Computed properties of SrOF (C2/m)

SrOF was modelled from CaOF (C2/m) by replacing Ca by Sr.

How was it computed?
r2SCAN: meta-GGA DFT (our DFT code), gave the structure
HSE06: hybrid DFT (VASP), at the r2SCAN geometry
PBEsol: plane-wave DFT (our DFT code), relaxed for itself
RPA@r2SCAN: random-phase approximation (VASP), at the r2SCAN geometry

Computing times, on virtual CPUs of a shared AMD EPYC server
Method | k-points | One run
r2SCAN (our DFT code) | 8×8×4 | 35 s on 1 CPU
PBEsol (our DFT code) | 8×8×4 | 20 s on 1 CPU
r2SCAN+D3(BJ) (our DFT code) | 8×8×4 | 22 s on 1 CPU
LMBJ (VASP) | 8×8×4 | not given
HSE06 (VASP) | 5×5×3 | not given
DD-RSH-CAM (our DFT code) | 5×5×3 | 57 s on 1 CPU
RPA@r2SCAN (VASP) | n/a | not given
One run is the wall time to compute the 6-atom cell from scratch, at fixed geometry with those k-points, plus any analysis of its bands, orbitals and charges, which differs between methods. One run of DD-RSH-CAM (our DFT code) leaves out the run for its permittivity. The RPA's time for a cell covers about twenty starts of its program, on the primitive cell and several k-meshes, which count as one run.

The RPA's numerical error is about 5 meV per atom in a crystal with a clear gap and 15 in one without, or at times three times that, so it doesn't resolve smaller differences.

Where are the atoms?
The crystal is monoclinic, C2/m (No. 12), with a = 6.798 Å, b = 4.183 Å, c = 6.678 Å, β = 97.3°. Its sites are O 4i (0.566, 0, 0.418); F 4i (0.841, 0, 0.127); Sr 4i (0.202, 0, 0.255). Sr has 4 F at 2.49 to 2.53 and 4 O at 2.53 to 2.59 Å.

What does the calculation predict?
Property | Method and value
Band gap (eV) | r2SCAN gives 3.93, HSE06 gives 5.43, PBEsol gives 3.39
Formation energy (eV/atom) | r2SCAN gives −3.163, PBEsol gives −2.971, RPA@r2SCAN gives −3.174
Volume per atom (Å³) | r2SCAN gives 15.70, PBEsol gives 15.40
Mean static permittivity | r2SCAN gives 7.3, PBEsol gives 8.0
Bulk modulus (GPa) | PBEsol gives 77
Harmonic-mean electron mass (m_e) | r2SCAN gives 1.060, PBEsol gives 1.033
Mean electronic permittivity | r2SCAN gives 2.51, PBEsol gives 2.68

In r2SCAN the gap is indirect; the valence edge is mainly O p. The hybrid DD-RSH-CAM in our DFT code disagrees on the band gap, giving 8.56 eV. The cohesive energies that follow leave out zero-point motion and spin-orbit coupling. Auxiliary-field quantum Monte Carlo (AFQMC, in our DFT code with VASP) gives a cohesive energy of 4.91 ± 0.11 eV/atom at the r2SCAN geometry, while PBEsol gives 5.15, r2SCAN gives 4.98, Hartree-Fock gives 3.27 and the RPA on Hartree-Fock's orbitals gives 4.62.

What is known of its stability?
At 0 K, r2SCAN finds no imaginary vibration at the zone centre.